Relaxed structures: ZrTeO4

In ZrTeO4, every Zr atom was replaced by Ti or Ge. Each began in the structure of ZrTeO4, and the atoms and the lattice relaxed within its symmetry.

GeTeO4 (Cmmm), held on the lattice of ZrTeO4, relaxed in PBEsol (Quantum ESPRESSO):
{"group": "Cmmm", "cell": {"a": 6.98, "b": 7.031, "c": 3.307}, "sites": [["Ge", "2c", 0, 0.5, 0.5], ["O", "4g", 0.1753, 0.5, 0], ["O", "4j", 0, 0.2157, 0.5], ["Te", "2a", 0, 0, 0]]}
